Relaxed structures: GeSi5

In GeSi5, one Ge atom in 6 (site 2 of 2) was replaced by Al, In or Sb. All runs used one cell of 36 atoms, in which the atoms and the lattice relaxed.

GeSi5 (P3m1), relaxed in PBE (VASP):
{"group": "P3m1", "cell": {"a": 3.879, "c": 19.239}, "sites": [["Ge", "1a", 0, 0, 0.356], ["Ge", "1b", "1/3", "2/3", 0.1861], ["Si", "1a", 0, 0, 0.0185], ["Si", "1a", 0, 0, 0.142], ["Si", "1a", 0, 0, 0.4826], ["Si", "1a", 0, 0, 0.6885], ["Si", "1a", 0, 0, 0.8124], ["Si", "1b", "1/3", "2/3", 0.3123], ["Si", "1b", "1/3", "2/3", 0.5234], ["Si", "1b", "1/3", "2/3", 0.6474], ["Si", "1b", "1/3", "2/3", 0.8535], ["Si", "1b", "1/3", "2/3", 0.9774]]}

Al substituting for Ge (site 2 of 2) in GeSi5 (P3m1), 1 in 6, relaxed in PBE (VASP):
{"group": "P31m", "cell": {"a": 6.713, "c": 19.336}, "sites": [["Al", "1a", 0, 0, 0.8122], ["Ge", "2b", "1/3", "2/3", 0.8137], ["Ge", "3c", 0, 0.6669, 0.6424], ["Si", "1a", 0, 0, 0.0226], ["Si", "1a", 0, 0, 0.1459], ["Si", "1a", 0, 0, 0.3531], ["Si", "1a", 0, 0, 0.4765], ["Si", "1a", 0, 0, 0.6865], ["Si", "2b", "1/3", "2/3", 0.0245], ["Si", "2b", "1/3", "2/3", 0.1473], ["Si", "2b", "1/3", "2/3", 0.3521], ["Si", "2b", "1/3", "2/3", 0.4753], ["Si", "2b", "1/3", "2/3", 0.6879], ["Si", "3c", 0, 0.6642, 0.9821], ["Si", "3c", 0, 0.6642, 0.8599], ["Si", "3c", 0, 0.665, 0.5166], ["Si", "3c", 0, 0.6673, 0.3113], ["Si", "3c", 0, 0.6675, 0.1882]]}

In substituting for Ge (site 2 of 2) in GeSi5 (P3m1), 1 in 6, relaxed in PBE (VASP):
{"group": "P31m", "cell": {"a": 6.732, "c": 19.407}, "sites": [["Ge", "2b", "1/3", "2/3", 0.8132], ["Ge", "3c", 0, 0.6644, 0.641], ["In", "1a", 0, 0, 0.8115], ["Si", "1a", 0, 0, 0.0225], ["Si", "1a", 0, 0, 0.1458], ["Si", "1a", 0, 0, 0.3534], ["Si", "1a", 0, 0, 0.4766], ["Si", "1a", 0, 0, 0.6808], ["Si", "2b", "1/3", "2/3", 0.0264], ["Si", "2b", "1/3", "2/3", 0.1487], ["Si", "2b", "1/3", "2/3", 0.3515], ["Si", "2b", "1/3", "2/3", 0.4742], ["Si", "2b", "1/3", "2/3", 0.6871], ["Si", "3c", 0, 0.6502, 0.8623], ["Si", "3c", 0, 0.662, 0.9838], ["Si", "3c", 0, 0.6637, 0.5155], ["Si", "3c", 0, 0.668, 0.3113], ["Si", "3c", 0, 0.6683, 0.1886]]}

Sb substituting for Ge (site 2 of 2) in GeSi5 (P3m1), 1 in 6, relaxed in PBE (VASP):
{"group": "P31m", "cell": {"a": 6.758, "c": 19.292}, "sites": [["Ge", "2b", "1/3", "2/3", 0.8125], ["Ge", "3c", 0, 0.6619, 0.6414], ["Sb", "1a", 0, 0, 0.8139], ["Si", "1a", 0, 0, 0.0231], ["Si", "1a", 0, 0, 0.1472], ["Si", "1a", 0, 0, 0.3523], ["Si", "1a", 0, 0, 0.4761], ["Si", "1a", 0, 0, 0.6782], ["Si", "2b", "1/3", "2/3", 0.0255], ["Si", "2b", "1/3", "2/3", 0.1488], ["Si", "2b", "1/3", "2/3", 0.3513], ["Si", "2b", "1/3", "2/3", 0.4749], ["Si", "2b", "1/3", "2/3", 0.6862], ["Si", "3c", 0, 0.6441, 0.8626], ["Si", "3c", 0, 0.6643, 0.9851], ["Si", "3c", 0, 0.6654, 0.5148], ["Si", "3c", 0, 0.6674, 0.3117], ["Si", "3c", 0, 0.6675, 0.1881]]}
